Computed properties of NaPS2 (R3m)

NaPS2 was modelled from NaSbS2 (R3m) by replacing Sb by P.

Method
The geometry is from HSE06 (VASP, 450 eV cutoff) under symmetry constraints. Single-point runs followed with RPA@r2SCAN (VASP). Values from r2SCAN (VASP) follow a separate relaxation.

Computing times, on virtual CPUs of a shared AMD EPYC server
Method | k-points | One run
HSE06 (VASP) | 6×6×6 | not given
r2SCAN (VASP) | 8×8×8 | not given
MS2 (GPAW) | 8×8×8 | 3.9 min on 2 CPUs
TASK (GPAW) | 8×8×8 | 4.1 min on 2 CPUs
LC-ωPBE (VASP) | 5×5×5 | not given
RPA@r2SCAN (VASP) | n/a | not given
One run is the wall time to compute the 4-atom cell from scratch, at fixed geometry with those k-points, plus any analysis of its bands, orbitals and charges, which differs between methods. Semilocal runs correct the energies, forces and stresses of HSE06 (VASP) for a coarse k-mesh, and a single run's time leaves them out. The RPA's time for a cell covers about twenty starts of its program, on the primitive cell and several k-meshes, which count as one run.

A machine-learned potential finds that this structure, once disturbed, distorts and gains at least 152 meV per atom. The formation energy's elemental references include orthorhombic P and the S8 molecule. The RPA's numerical error is about 5 meV per atom in a crystal with a clear gap and 15 in one without, or at times three times that, so it doesn't resolve smaller differences.

Structure
data_NaPS2
_symmetry_space_group_name_H-M 'R3m'
_symmetry_Int_Tables_number 160
_cell_length_a 3.572
_cell_length_b 3.572
_cell_length_c 20.033
_cell_angle_alpha 90
_cell_angle_beta 90
_cell_angle_gamma 120
loop_
_atom_site_label
_atom_site_fract_x
_atom_site_fract_y
_atom_site_fract_z
Na1 0 0 0.0015
S1 0 0 0.5695
S2 0 0 0.769
P1 0 0 0.1693

Stability
At 0 K, PBEsol in the program VASP finds it unstable, with imaginary vibration at the zone centre (down to 89i cm⁻¹).

Properties
Property | HSE06 | r2SCAN | RPA@r2SCAN
Band gap (eV) | 1.17 | 0.84 | n/a
Formation energy (eV/atom) | −0.322 | −0.435 | −0.482
Volume per atom (Å³) | 18.45 | 18.67 | n/a
Harmonic-mean electron mass (m_e) | n/a | 0.239 | n/a

In HSE06 the gap is indirect; the conduction edge is mainly P p and S s. LC-ωPBE typically makes a semiconductor's gap 4.5 eV too wide. The hybrid LC-ωPBE in the program VASP disagrees on the band gap, giving 5.65 eV.